Relaxed structures: InGa4As4Sb

In InGa4As4Sb, one Sb atom in 5 was replaced by Se or Te. All runs used one cell of 50 atoms, in which the atoms and the lattice relaxed.

Se substituting for Sb in InGa4As4Sb (Imm2), 1 in 5, relaxed in r2SCAN:
50
Lattice="-4.1335 -8.2377 0 8.2671 -4.1189 0 -2.0668 6.1783 14.7021" pbc="T T T"
Ga 0 -8.237 0.128
Ga 4.134 -8.239 0.128
Ga 0.001 -4.121 0.136
Ga 4.134 -4.119 0.132
Ga -0.001 0.002 0.136
As -2.069 -8.231 1.519
As 2.067 -8.238 1.508
As -2.064 -4.126 1.519
As 2.072 -4.11 1.518
As 6.195 -4.128 1.518
Ga 2.069 -10.3 2.885
Ga -2.067 -6.178 2.917
Ga 2.065 -6.175 2.885
Ga 6.195 -6.19 2.906
Ga 2.072 -2.047 2.906
As -4.152 -6.176 4.297
As 0.019 -6.18 4.297
As 4.109 -6.18 4.293
As 0 -2.059 4.28
As 4.158 -2.057 4.293
Ga 0.027 -8.24 5.681
Ga 4.107 -8.235 5.681
Ga -0.04 -4.113 5.662
Ga 4.134 -4.119 5.666
Ga 0.04 -0.006 5.662
Se 2.067 -8.238 7.249
Sb 2.047 -4.156 7.238
Sb -2.047 0.038 7.238
Sb -2.103 -4.096 7.285
Sb 2.103 -0.023 7.285
Ga 2.064 -6.209 8.848
Ga 6.203 -2.029 8.848
Ga 2.062 -2.103 8.874
Ga -2.062 -2.016 8.874
Ga 2.067 2.059 8.867
As 0.005 -6.209 10.218
As -4.14 -2.081 10.213
As 0 -2.059 10.236
As 4.14 -2.037 10.213
As -0.005 2.09 10.218
In 0.012 -4.13 11.843
In -4.134 0 11.829
In -0.012 0.011 11.843
In 4.129 -0.005 11.873
In 0.005 4.124 11.873
As -2.053 -4.123 13.456
As 2.074 -4.119 13.45
As -2.074 0 13.45
As 2.053 0.004 13.456
As -2.067 4.119 13.467

Se substituting for Sb in InGa4As4Sb (Imm2), 1 in 5, relaxed in PBEsol:
50
Lattice="-4.1234 -8.2174 0 8.2468 -4.1087 0 -2.0617 6.1631 14.667" pbc="T T T"
Ga -0.001 -8.216 0.125
Ga 4.124 -8.219 0.125
Ga 0.001 -4.111 0.134
Ga 4.123 -4.109 0.13
Ga -0.001 0.002 0.134
As -2.064 -8.21 1.514
As 2.062 -8.217 1.502
As -2.059 -4.116 1.514
As 2.068 -4.099 1.513
As 6.179 -4.119 1.513
Ga 2.064 -10.275 2.877
Ga -2.062 -6.163 2.912
Ga 2.059 -6.16 2.877
Ga 6.179 -6.176 2.9
Ga 2.068 -2.041 2.9
As -4.143 -6.161 4.288
As 0.019 -6.165 4.288
As 4.098 -6.166 4.283
As 0 -2.054 4.269
As 4.149 -2.052 4.283
Ga -0.043 -4.102 5.648
Ga 0.043 -0.006 5.648
Ga 0.03 -8.22 5.674
Ga 4.093 -8.215 5.674
Ga 4.123 -4.109 5.652
Se 2.062 -8.217 7.234
Sb 2.04 -4.146 7.22
Sb -2.04 0.037 7.22
Sb -2.097 -4.085 7.271
Sb 2.097 -0.024 7.271
Ga 2.058 -6.197 8.823
Ga 6.188 -2.02 8.823
Ga 2.062 2.054 8.849
Ga 2.056 -2.101 8.856
Ga -2.056 -2.008 8.856
As 0.005 -6.195 10.196
As -4.131 -2.078 10.19
As 0 -2.054 10.215
As 4.131 -2.031 10.19
As -0.005 2.087 10.196
In 0.014 -4.122 11.813
In -4.123 0 11.797
In -0.014 0.013 11.813
In 4.118 -0.006 11.846
In 0.005 4.114 11.846
As -2.047 -4.113 13.421
As 2.07 -4.109 13.415
As -2.07 0 13.415
As 2.047 0.004 13.421
As -2.062 4.109 13.433

Se substituting for Sb in InGa4As4Sb (Imm2), 1 in 5, relaxed in HSE06:
50
Lattice="-4.1376 -8.2661 0 8.274 -4.1325 0 -2.0682 6.1993 14.7152" pbc="T T T"
Ga -0.001 -8.265 0.121
Ga 4.137 -8.267 0.121
Ga 0.002 -4.135 0.128
Ga 4.137 -4.133 0.125
Ga -0.002 0.002 0.128
As -2.071 -8.26 1.519
As 2.068 -8.266 1.509
As -2.066 -4.139 1.519
As 2.073 -4.124 1.518
As 6.2 -4.141 1.518
Ga 2.069 -10.336 2.887
Ga -2.069 -6.2 2.916
Ga 2.067 -6.196 2.887
Ga 6.2 -6.21 2.906
Ga 2.073 -2.055 2.906
As -4.156 -6.199 4.304
As 0.018 -6.2 4.304
As 4.113 -6.2 4.3
As 0 -2.066 4.287
As 4.16 -2.065 4.3
Ga 0.029 -8.268 5.687
Ga 4.107 -8.264 5.687
Ga -0.04 -4.127 5.67
Ga 4.137 -4.133 5.675
Ga 0.039 -0.006 5.67
Se 2.068 -8.266 7.263
Sb 2.049 -4.17 7.25
Sb -2.105 -4.113 7.295
Sb -2.049 0.037 7.25
Sb 2.105 -0.02 7.295
Ga 2.066 -6.231 8.86
Ga 2.062 -2.107 8.881
Ga -2.063 -2.025 8.881
Ga 6.208 -2.034 8.86
Ga 2.069 2.067 8.876
As 0.002 -6.228 10.235
As -4.14 -2.088 10.231
As 4.14 -2.045 10.231
As -0.002 2.095 10.235
As 0 -2.066 10.252
In -4.137 0 11.837
In 0.012 -4.143 11.85
In -0.012 0.01 11.85
In 4.131 -0.004 11.88
In 0.006 4.137 11.88
As -2.055 -4.137 13.462
As 2.076 -4.133 13.456
As -2.076 0 13.456
As 2.055 0.004 13.462
As -2.068 4.133 13.471

Te substituting for Sb in InGa4As4Sb (Imm2), 1 in 5, relaxed in r2SCAN:
50
Lattice="-4.1477 -8.266 0 8.2954 -4.133 0 -2.0738 6.1995 14.7295" pbc="T T T"
Ga -0.001 -8.266 0.129
Ga 4.149 -8.266 0.129
Ga 0.001 -4.136 0.133
Ga 4.148 -4.133 0.131
Ga -0.001 0.003 0.133
As -2.075 -8.266 1.512
As 2.074 -8.266 1.507
As -2.073 -4.133 1.512
As 2.075 -4.13 1.512
As 6.22 -4.136 1.512
Ga 2.075 -10.332 2.884
Ga -2.074 -6.2 2.891
Ga 2.073 -6.2 2.884
Ga 6.227 -6.201 2.895
Ga 2.069 -2.065 2.895
As -4.153 -6.212 4.277
As 0.005 -6.187 4.277
As 4.141 -6.187 4.275
As 0 -2.067 4.284
As 4.155 -2.079 4.275
Ga -0.068 -8.267 5.615
Ga 4.216 -8.265 5.615
Ga -0.019 -4.128 5.671
Ga 4.148 -4.133 5.678
Ga 0.019 -0.005 5.671
Te 2.074 -8.266 7.27
Sb -2.08 -4.121 7.291
Sb 2.064 -4.141 7.257
Sb -2.064 0.008 7.257
Sb 2.08 -0.012 7.291
Ga 2.073 -6.13 8.947
Ga 2.068 -2.088 8.888
Ga -2.068 -2.045 8.888
Ga -2.073 1.997 8.947
Ga 2.074 2.067 8.881
As -0.013 -6.21 10.265
As -4.135 -2.074 10.263
As 0 -2.067 10.257
As 4.135 -2.059 10.263
As 0.013 2.077 10.265
In 0.001 -4.13 11.881
In -4.148 0 11.886
In -0.001 -0.003 11.881
In 4.148 -0.002 11.899
In 0 4.135 11.899
As -2.069 -4.134 13.487
As 2.073 -4.132 13.484
As -2.073 -0.001 13.484
As 2.069 0.001 13.487
As -2.074 4.133 13.494

Te substituting for Sb in InGa4As4Sb (Imm2), 1 in 5, relaxed in PBEsol:
50
Lattice="-4.1372 -8.2452 0 8.2743 -4.1226 0 -2.0686 6.1839 14.6938" pbc="T T T"
Ga -0.001 -8.245 0.127
Ga 4.139 -8.245 0.127
Ga 0.001 -4.126 0.131
Ga 4.137 -4.123 0.129
Ga -0.001 0.003 0.131
As -2.07 -8.245 1.507
As 2.069 -8.245 1.501
As -2.067 -4.123 1.507
As 2.07 -4.119 1.507
As 6.204 -4.126 1.507
Ga 2.069 -10.306 2.876
Ga -2.069 -6.184 2.886
Ga 2.068 -6.184 2.876
Ga 6.21 -6.186 2.889
Ga 2.064 -2.059 2.889
As -4.143 -6.197 4.268
As 0.006 -6.171 4.268
As 4.129 -6.17 4.265
As 0 -2.061 4.274
As 4.145 -2.075 4.265
Ga -0.066 -8.247 5.606
Ga 4.203 -8.244 5.606
Ga -0.022 -4.117 5.658
Ga 4.137 -4.123 5.665
Ga 0.022 -0.006 5.658
Sb 2.057 -4.131 7.238
Sb -2.057 0.008 7.238
Te 2.069 -8.245 7.254
Sb -2.075 -4.109 7.277
Sb 2.075 -0.013 7.277
Ga 2.067 -6.117 8.924
Ga 2.062 -2.086 8.869
Ga -2.062 -2.036 8.869
Ga -2.067 1.995 8.924
Ga 2.069 2.061 8.861
As -0.014 -6.196 10.242
As -4.124 -2.07 10.24
As 0 -2.061 10.235
As 4.124 -2.053 10.24
As 0.014 2.074 10.242
In 0.002 -4.12 11.851
In -4.137 0 11.854
In -0.002 -0.002 11.851
In 4.137 -0.002 11.871
In 0 4.125 11.871
As 2.068 -4.122 13.448
As -2.068 -0.001 13.448
As -2.063 -4.124 13.452
As 2.063 0.001 13.452
As -2.069 4.123 13.459

Te substituting for Sb in InGa4As4Sb (Imm2), 1 in 5, relaxed in HSE06:
50
Lattice="-4.1569 -8.2859 0 8.3117 -4.1419 0 -2.0774 6.2139 14.7397" pbc="T T T"
Ga -0.002 -8.285 0.124
Ga 4.157 -8.286 0.124
Ga 0.001 -4.145 0.127
Ga 4.156 -4.142 0.126
Ga -0.001 0.002 0.127
As -2.08 -8.286 1.511
As 2.077 -8.285 1.507
As -2.077 -4.143 1.511
As 2.079 -4.14 1.512
As 6.232 -4.145 1.512
Ga 2.077 -10.356 2.886
Ga -2.079 -6.214 2.893
Ga 2.077 -6.214 2.886
Ga 6.239 -6.215 2.897
Ga 2.073 -2.07 2.897
As -4.162 -6.227 4.282
As 0.005 -6.201 4.282
As 4.148 -6.201 4.281
As 0 -2.071 4.289
As 4.163 -2.084 4.281
Ga -0.068 -8.286 5.625
Ga 4.222 -8.284 5.625
Ga -0.02 -4.137 5.68
Ga 4.156 -4.142 5.687
Ga 0.019 -0.005 5.68
Te 2.077 -8.285 7.279
Sb 2.068 -4.151 7.266
Sb -2.084 -4.132 7.3
Sb -2.068 0.008 7.266
Sb 2.084 -0.01 7.3
Ga -2.071 -2.05 8.897
Ga 2.071 -2.093 8.897
Ga 2.078 2.072 8.89
Ga 2.077 -6.146 8.957
Ga -2.077 2.003 8.957
As -0.015 -6.225 10.277
As -4.142 -2.08 10.274
As 0 -2.071 10.269
As 4.141 -2.063 10.274
As 0.015 2.082 10.277
In 0 -4.14 11.886
In -4.156 0 11.89
In 0 -0.003 11.886
In 4.155 -0.002 11.904
In 0.001 4.145 11.904
As -2.073 -4.144 13.49
As 2.077 -4.142 13.486
As -2.077 0 13.486
As 2.073 0.001 13.49
As -2.078 4.143 13.494
